Relaxed structures: C16H10HgN4O2

Hydrostatic pressure was applied to C16H10HgN4O2. The atoms and the lattice relaxed at each pressure.

C16H10HgN4O2 (P-1), relaxed in r2SCAN+D3(BJ):
{"group": "P-1", "cell": {"a": 4.586, "b": 7.315, "c": 10.716, "alpha": 107.8, "beta": 95.87, "gamma": 96.2}, "sites": [["C", "2i", 0.1277, 0.0035, 0.8466], ["C", "2i", 0.1841, 0.0282, 0.7207], ["C", "2i", 0.22, 0.4808, 0.3195], ["C", "2i", 0.2979, 0.502, 0.201], ["C", "2i", 0.3202, 0.3398, 0.3667], ["C", "2i", 0.416, 0.7621, 0.8231], ["C", "2i", 0.4758, 0.3806, 0.1305], ["C", "2i", 0.4938, 0.7818, 0.7028], ["H", "2i", 0.0158, 0.9046, 0.0967], ["H", "2i", 0.0764, 0.5755, 0.3725], ["H", "2i", 0.214, 0.6134, 0.1664], ["H", "2i", 0.2604, 0.3232, 0.4585], ["H", "2i", 0.4597, 0.6093, 0.9617], ["Hg", "1f", 0.5, 0, 0.5], ["N", "2i", 0.2378, 0.8798, 0.8949], ["N", "2i", 0.381, 0.9196, 0.6575], ["O", "2i", 0.0663, 0.1418, 0.6724]]}

C16H10HgN4O2 (P-1), at 1 GPa, relaxed in r2SCAN+D3(BJ):
{"group": "P-1", "cell": {"a": 4.542, "b": 7.068, "c": 10.706, "alpha": 108.92, "beta": 94.98, "gamma": 98.32}, "sites": [["C", "2i", 0.1269, 0.01, 0.8497], ["C", "2i", 0.1838, 0.0317, 0.7228], ["C", "2i", 0.2224, 0.487, 0.3194], ["C", "2i", 0.3049, 0.5084, 0.2008], ["C", "2i", 0.3203, 0.3434, 0.3663], ["C", "2i", 0.4105, 0.7614, 0.8243], ["C", "2i", 0.4846, 0.3844, 0.13], ["C", "2i", 0.4916, 0.7804, 0.7037], ["H", "2i", 0.015, 0.8946, 0.0923], ["H", "2i", 0.075, 0.5822, 0.372], ["H", "2i", 0.2222, 0.6218, 0.1667], ["H", "2i", 0.2563, 0.3259, 0.4577], ["H", "2i", 0.4472, 0.6057, 0.9623], ["Hg", "1f", 0.5, 0, 0.5], ["N", "2i", 0.2339, 0.8837, 0.8973], ["N", "2i", 0.3807, 0.9203, 0.6588], ["O", "2i", 0.0667, 0.1456, 0.6739]]}

C16H10HgN4O2 (P-1), at 1 GPa, relaxed in rVV10:
{"group": "P-1", "cell": {"a": 4.554, "b": 7.151, "c": 10.711, "alpha": 109.37, "beta": 95.47, "gamma": 97.63}, "sites": [["C", "2i", 0.129, 0.0077, 0.8519], ["C", "2i", 0.1877, 0.03, 0.7252], ["C", "2i", 0.2167, 0.4915, 0.3195], ["C", "2i", 0.2992, 0.5122, 0.2004], ["C", "2i", 0.3157, 0.3483, 0.3663], ["C", "2i", 0.4138, 0.7575, 0.8253], ["C", "2i", 0.4801, 0.388, 0.1291], ["C", "2i", 0.4954, 0.7763, 0.7043], ["H", "2i", 0.0135, 0.8966, 0.0894], ["H", "2i", 0.0685, 0.5873, 0.3725], ["H", "2i", 0.2154, 0.6255, 0.1663], ["H", "2i", 0.2514, 0.3311, 0.4581], ["H", "2i", 0.4514, 0.6023, 0.9634], ["Hg", "1f", 0.5, 0, 0.5], ["N", "2i", 0.2361, 0.8801, 0.8992], ["N", "2i", 0.3839, 0.9168, 0.6601], ["O", "2i", 0.0717, 0.1464, 0.6768]]}

C16H10HgN4O2 (P-1), at 2 GPa, relaxed in r2SCAN+D3(BJ):
{"group": "P-1", "cell": {"a": 4.514, "b": 6.918, "c": 10.583, "alpha": 71.72, "beta": 79.22, "gamma": 80.44}, "sites": [["C", "2i", 0.1272, 0.8389, 0.1481], ["C", "2i", 0.1841, 0.6917, 0.276], ["C", "2i", 0.2212, 0.8273, 0.6807], ["C", "2i", 0.3069, 0.6869, 0.7995], ["C", "2i", 0.3182, 0.0192, 0.6338], ["C", "2i", 0.4084, 0.0656, 0.1749], ["C", "2i", 0.4887, 0.7411, 0.8705], ["C", "2i", 0.4917, 0.926, 0.2958], ["H", "2i", 0.0138, 0.1998, 0.9109], ["H", "2i", 0.0705, 0.7845, 0.6284], ["H", "2i", 0.2246, 0.5382, 0.8335], ["H", "2i", 0.251, 0.1289, 0.5425], ["H", "2i", 0.4397, 0.3613, 0.0372], ["Hg", "1h", 0.5, 0.5, 0.5], ["N", "2i", 0.2325, 0.0144, 0.1009], ["N", "2i", 0.3814, 0.7402, 0.3406], ["O", "2i", 0.0668, 0.5285, 0.3253]]}

C16H10HgN4O2 (P-1), at 2 GPa, relaxed in rVV10:
{"group": "P-1", "cell": {"a": 4.52, "b": 7.013, "c": 10.581, "alpha": 71.53, "beta": 79.04, "gamma": 81.16}, "sites": [["C", "2i", 0.1295, 0.8435, 0.1462], ["C", "2i", 0.1882, 0.6957, 0.2737], ["C", "2i", 0.2155, 0.8234, 0.6807], ["C", "2i", 0.3006, 0.6834, 0.8001], ["C", "2i", 0.3138, 0.0148, 0.6337], ["C", "2i", 0.4121, 0.0701, 0.174], ["C", "2i", 0.4834, 0.7374, 0.8715], ["C", "2i", 0.4956, 0.9304, 0.2954], ["H", "2i", 0.0123, 0.1947, 0.9134], ["H", "2i", 0.0643, 0.7804, 0.628], ["H", "2i", 0.2169, 0.5351, 0.8343], ["H", "2i", 0.2466, 0.1242, 0.5421], ["H", "2i", 0.4453, 0.3647, 0.0359], ["Hg", "1h", 0.5, 0.5, 0.5], ["N", "2i", 0.235, 0.0196, 0.0993], ["N", "2i", 0.3847, 0.7447, 0.3395], ["O", "2i", 0.0723, 0.5304, 0.3226]]}

C16H10HgN4O2 (P-1), at 4 GPa, relaxed in r2SCAN+D3(BJ):
{"group": "P-1", "cell": {"a": 4.454, "b": 6.738, "c": 10.375, "alpha": 73.24, "beta": 78.86, "gamma": 78.9}, "sites": [["C", "2i", 0.1276, 0.838, 0.1452], ["C", "2i", 0.1846, 0.693, 0.2744], ["C", "2i", 0.217, 0.8205, 0.6809], ["C", "2i", 0.3059, 0.6798, 0.8007], ["C", "2i", 0.3141, 0.0139, 0.6335], ["C", "2i", 0.4069, 0.0694, 0.1737], ["C", "2i", 0.4916, 0.7352, 0.8718], ["C", "2i", 0.4927, 0.9301, 0.2954], ["H", "2i", 0.0126, 0.2027, 0.9152], ["H", "2i", 0.0612, 0.7777, 0.6292], ["H", "2i", 0.2228, 0.53, 0.8349], ["H", "2i", 0.2432, 0.1246, 0.5421], ["H", "2i", 0.4326, 0.3671, 0.0356], ["Hg", "1h", 0.5, 0.5, 0.5], ["N", "2i", 0.2313, 0.0155, 0.0983], ["N", "2i", 0.3826, 0.7432, 0.3401], ["O", "2i", 0.0669, 0.5291, 0.3246]]}

C16H10HgN4O2 (P-1), at 4 GPa, relaxed in rVV10:
{"group": "P-1", "cell": {"a": 4.46, "b": 6.838, "c": 10.378, "alpha": 73.01, "beta": 78.6, "gamma": 79.6}, "sites": [["C", "2i", 0.1298, 0.8424, 0.1437], ["C", "2i", 0.1887, 0.6968, 0.2725], ["C", "2i", 0.2119, 0.8171, 0.6808], ["C", "2i", 0.2998, 0.677, 0.8012], ["C", "2i", 0.3102, 0.0099, 0.6333], ["C", "2i", 0.4105, 0.0734, 0.173], ["C", "2i", 0.4862, 0.7322, 0.8727], ["C", "2i", 0.4965, 0.9341, 0.2952], ["H", "2i", 0.0116, 0.1976, 0.9172], ["H", "2i", 0.0556, 0.7741, 0.6288], ["H", "2i", 0.215, 0.5277, 0.8359], ["H", "2i", 0.2392, 0.12, 0.5416], ["H", "2i", 0.4387, 0.3694, 0.0343], ["Hg", "1h", 0.5, 0.5, 0.5], ["N", "2i", 0.2337, 0.0204, 0.097], ["N", "2i", 0.3859, 0.7473, 0.3392], ["O", "2i", 0.0726, 0.5307, 0.3222]]}
